Relaxed structures: PtNiGe

The amount of Cu in PtNiGe was varied, by putting it in place of one Ni atom in cells of 36, 24 and 12 atoms. In each cell the atoms and the lattice relaxed.

PtNiGe (Pmmn), relaxed in PBE (VASP):
{"group": "Pmmn", "origin": 2, "cell": {"a": 2.85, "b": 3.729, "c": 8.074}, "sites": [["Ge", "2b", 0.25, 0.75, 0.7994], ["Ni", "2b", 0.25, 0.75, 0.0933], ["Pt", "2a", 0.25, 0.25, 0.6022]]}

PtNiGe (Pmmn), relaxed in r2SCAN (our DFT code):
{"group": "Pmmn", "origin": 2, "cell": {"a": 2.826, "b": 3.656, "c": 8.058}, "sites": [["Ge", "2b", 0.25, 0.75, 0.8018], ["Ni", "2b", 0.25, 0.75, 0.0924], ["Pt", "2a", 0.25, 0.25, 0.6043]]}

Cu substituting for Ni in PtNiGe (Pmmn), 8.33% Cu, relaxed in PBEsol (our DFT code):
{"group": "Pmm2", "cell": {"a": 7.414, "b": 8.397, "c": 7.936}, "sites": [["Cu", "1c", 0.5, 0, 0.0894], ["Ge", "1a", 0, 0, 0.8015], ["Ge", "1c", 0.5, 0, 0.7879], ["Ge", "2f", 0.2501, 0.5, 0.201], ["Ge", "2g", 0, 0.3326, 0.7981], ["Ge", "2h", 0.5, 0.3333, 0.8012], ["Ge", "4i", 0.2453, 0.1706, 0.2024], ["Ni", "1a", 0, 0, 0.0958], ["Ni", "2f", 0.2498, 0.5, 0.9065], ["Ni", "2g", 0, 0.3359, 0.0918], ["Ni", "2h", 0.5, 0.3334, 0.0944], ["Ni", "4i", 0.2516, 0.164, 0.9077], ["Pt", "1b", 0, 0.5, 0.3994], ["Pt", "1d", 0.5, 0.5, 0.3989], ["Pt", "2e", 0.2471, 0, 0.5992], ["Pt", "2g", 0, 0.1681, 0.4013], ["Pt", "2h", 0.5, 0.1646, 0.395], ["Pt", "4i", 0.2514, 0.3334, 0.6024]]}

Cu substituting for Ni in PtNiGe (Pmmn), 8.33% Cu, relaxed in r2SCAN (our DFT code):
{"group": "Pmm2", "cell": {"a": 7.364, "b": 8.487, "c": 8.027}, "sites": [["Cu", "1c", 0.5, 0, 0.0884], ["Ge", "1a", 0, 0, 0.8037], ["Ge", "1c", 0.5, 0, 0.789], ["Ge", "2f", 0.2504, 0.5, 0.1991], ["Ge", "2g", 0, 0.3324, 0.8003], ["Ge", "2h", 0.5, 0.3331, 0.803], ["Ge", "4i", 0.2451, 0.1711, 0.2005], ["Ni", "1a", 0, 0, 0.0954], ["Ni", "2f", 0.2498, 0.5, 0.9073], ["Ni", "2g", 0, 0.3365, 0.0908], ["Ni", "2h", 0.5, 0.3334, 0.0935], ["Ni", "4i", 0.2519, 0.1634, 0.9087], ["Pt", "1b", 0, 0.5, 0.3968], ["Pt", "1d", 0.5, 0.5, 0.3968], ["Pt", "2e", 0.2465, 0, 0.6012], ["Pt", "2g", 0, 0.1683, 0.3989], ["Pt", "2h", 0.5, 0.1641, 0.3925], ["Pt", "4i", 0.2511, 0.3335, 0.6049]]}

Cu substituting for Ni in PtNiGe (Pmmn), 12.5% Cu, relaxed in PBEsol (our DFT code):
{"group": "Cmm2", "cell": {"a": 7.416, "b": 11.197, "c": 7.951}, "sites": [["Cu", "2b", 0, 0.5, 0.0885], ["Ge", "2a", 0, 0, 0.8019], ["Ge", "2b", 0, 0.5, 0.7876], ["Ge", "4e", 0, 0.2495, 0.7999], ["Ge", "8f", 0.2454, 0.1271, 0.2026], ["Ni", "2a", 0, 0, 0.0956], ["Ni", "4e", 0, 0.2516, 0.0926], ["Ni", "8f", 0.2482, 0.3764, 0.908], ["Pt", "4c", 0.25, 0.25, 0.6033], ["Pt", "4d", 0.2465, 0, 0.5999], ["Pt", "4e", 0, 0.1265, 0.4011], ["Pt", "4e", 0, 0.3769, 0.3951]]}

Cu substituting for Ni in PtNiGe (Pmmn), 12.5% Cu, relaxed in r2SCAN (our DFT code):
{"group": "Cmm2", "cell": {"a": 7.358, "b": 11.319, "c": 8.051}, "sites": [["Cu", "2b", 0, 0.5, 0.0874], ["Ge", "2a", 0, 0, 0.8043], ["Ge", "2b", 0, 0.5, 0.7892], ["Ge", "4e", 0, 0.2496, 0.8021], ["Ge", "8f", 0.2451, 0.1275, 0.2005], ["Ni", "2a", 0, 0, 0.095], ["Ni", "4e", 0, 0.2521, 0.0916], ["Ni", "8f", 0.2481, 0.3766, 0.909], ["Pt", "4c", 0.25, 0.25, 0.606], ["Pt", "4d", 0.2459, 0, 0.6022], ["Pt", "4e", 0, 0.1268, 0.3987], ["Pt", "4e", 0, 0.3773, 0.3923]]}

Cu substituting for Ni in PtNiGe (Pmmn), 25% Cu, relaxed in PBEsol (our DFT code):
12
Lattice="-2.7983 0 -3.7541 2.7983 0 -3.7541 0 -7.898 0" pbc="T T T"
Cu 0 -7.221 -5.631
Pt -1.376 -4.746 -5.631
Pt 1.376 -4.746 -5.631
Ge 0 -1.706 -5.631
Ge -1.399 -6.272 -3.754
Ge 1.399 -6.272 -3.754
Ni -1.399 -0.719 -3.754
Ni 1.399 -0.719 -3.754
Pt 0 -3.154 -3.711
Ni 0 -7.129 -1.877
Ge 0 -1.548 -1.877
Pt 0 -3.154 -0.043

Cu substituting for Ni in PtNiGe (Pmmn), 25% Cu, relaxed in PBE (VASP):
12
Lattice="-2.8561 0 -3.8188 2.8561 0 -3.8188 0 -7.9703 0" pbc="T T T"
Cu 0 -7.294 -5.728
Pt -1.4 -4.789 -5.728
Pt 1.4 -4.789 -5.728
Ge 0 -1.743 -5.728
Ge -1.428 -6.319 -3.819
Ge 1.428 -6.319 -3.819
Pt 0 -3.183 -3.769
Ni -1.428 -0.726 -3.819
Ni 1.428 -0.726 -3.819
Ni 0 -7.188 -1.909
Ge 0 -1.564 -1.909
Pt 0 -3.183 -0.049

Cu substituting for Ni in PtNiGe (Pmmn), 25% Cu, relaxed in r2SCAN (our DFT code):
12
Lattice="-2.8219 0 -3.7245 2.8219 0 -3.7245 0 -8.0157 0" pbc="T T T"
Cu 0 -7.341 -5.587
Pt -1.386 -4.839 -5.587
Pt 1.386 -4.839 -5.587
Ge 0 -1.712 -5.587
Ge -1.411 -6.383 -3.724
Ge 1.411 -6.383 -3.724
Pt 0 -3.179 -3.683
Ni -1.411 -0.719 -3.724
Ni 1.411 -0.719 -3.724
Ni 0 -7.245 -1.862
Ge 0 -1.554 -1.862
Pt 0 -3.179 -0.042
